SrCuBi (I41md)

The starting structure is a calculated one from the Alexandria database (agm003061958).

Our DFT code relaxed the cell in r2SCAN, with our DFT code's soft PAW datasets, plane waves to 500 eV, Gaussian smearing of 0.1 eV. A copy was also relaxed with PBEsol (our DFT code), the machine-learned potential PET-OMat-S and r2SCAN+D3(BJ) (our DFT code).

Computing times, on virtual CPUs of a shared Intel Xeon server
Method | k-points | One run
r2SCAN (our DFT code) | 8×8×8 | 2.8 min on 2 CPUs
PBEsol (our DFT code) | 8×8×8 | 2.9 min on 1 CPU
mBEEF (VASP) | 8×8×8 | not given
r2SCAN+D3(BJ) (our DFT code) | 8×8×8 | 3.1 min on 1 CPU
HSE06 (our DFT code) | 8×8×8 | 3.3 min on 12 CPUs
HISS (our DFT code) | 8×8×8 | 2.6 min on 12 CPUs
PET-OMat-S | n/a | under 1 s on 1 CPU
One run is the wall time to compute the 6-atom cell from scratch, at fixed geometry with those k-points, plus any analysis of its bands, orbitals and charges, which differs between methods.

The density of states is a broadened average over interpolated bands, and can be 20% or more from the value at the Fermi level itself.

The crystal is tetragonal, I41md (No. 109), with a = 4.594 Å, c = 15.941 Å. Its sites are Cu 4a (0, 0, 0.5834); Sr 4a (0, 0, 0.9998); Bi 4a (0, 0, 0.4165).

Property | Method and value
Formation energy (eV/atom) | r2SCAN gives −0.583, PBEsol gives −0.481, PET-OMat-S gives −0.456, r2SCAN+D3(BJ) gives −0.573
Volume per atom (Å³) | r2SCAN gives 28.03, PBEsol gives 27.12, PET-OMat-S gives 28.61, r2SCAN+D3(BJ) gives 27.38
Bulk modulus (GPa) | PBEsol gives 48, PET-OMat-S gives 39
Density of states at E_F (states/eV per atom) | r2SCAN gives 0.20, PBEsol gives 0.33, r2SCAN+D3(BJ) gives 0.21
Shear modulus (GPa) | PBEsol gives 25, PET-OMat-S gives 21
Debye temperature from elasticity (K) | PBEsol gives 204, PET-OMat-S gives 187
Highest phonon at Γ (cm⁻¹) | r2SCAN gives 165, PBEsol gives 172, PET-OMat-S gives 157

It has no band gap in r2SCAN.

A sample of this composition has been made, with a cell that fits P63/mmc (Eisenmann et al., 1974).

At 0 K, r2SCAN finds no imaginary vibration at the zone centre.